Relaxed structures: Ga2AsSb

Hydrostatic pressure was applied to Ga2AsSb. The atoms and the lattice relaxed at each pressure.

Ga2AsSb (P-4m2), relaxed in PBEsol (GPAW):
{"group": "P-4m2", "cell": {"a": 4.183, "c": 11.759}, "sites": [["As", "2g", 0, 0.5, 0.3836], ["Ga", "1a", 0, 0, 0], ["Ga", "1d", 0, 0, 0.5], ["Ga", "2f", 0.5, 0.5, 0.2669], ["Sb", "2g", 0, 0.5, 0.8667]]}

Ga2AsSb (P-4m2), at 0.5 GPa, relaxed in PBEsol (GPAW):
{"group": "P-4m2", "cell": {"a": 4.172, "c": 11.718}, "sites": [["As", "2g", 0, 0.5, 0.3836], ["Ga", "1a", 0, 0, 0], ["Ga", "1d", 0, 0, 0.5], ["Ga", "2f", 0.5, 0.5, 0.2669], ["Sb", "2g", 0, 0.5, 0.8667]]}

Ga2AsSb (P-4m2), at 1 GPa, relaxed in PBEsol (GPAW):
{"group": "P-4m2", "cell": {"a": 4.161, "c": 11.687}, "sites": [["As", "2g", 0, 0.5, 0.3837], ["Ga", "1a", 0, 0, 0], ["Ga", "1d", 0, 0, 0.5], ["Ga", "2f", 0.5, 0.5, 0.2669], ["Sb", "2g", 0, 0.5, 0.8667]]}

Ga2AsSb (P-4m2), at 2 GPa, relaxed in PBEsol (GPAW):
{"group": "P-4m2", "cell": {"a": 4.141, "c": 11.627}, "sites": [["As", "2g", 0, 0.5, 0.3837], ["Ga", "1a", 0, 0, 0], ["Ga", "1d", 0, 0, 0.5], ["Ga", "2f", 0.5, 0.5, 0.2671], ["Sb", "2g", 0, 0.5, 0.8666]]}
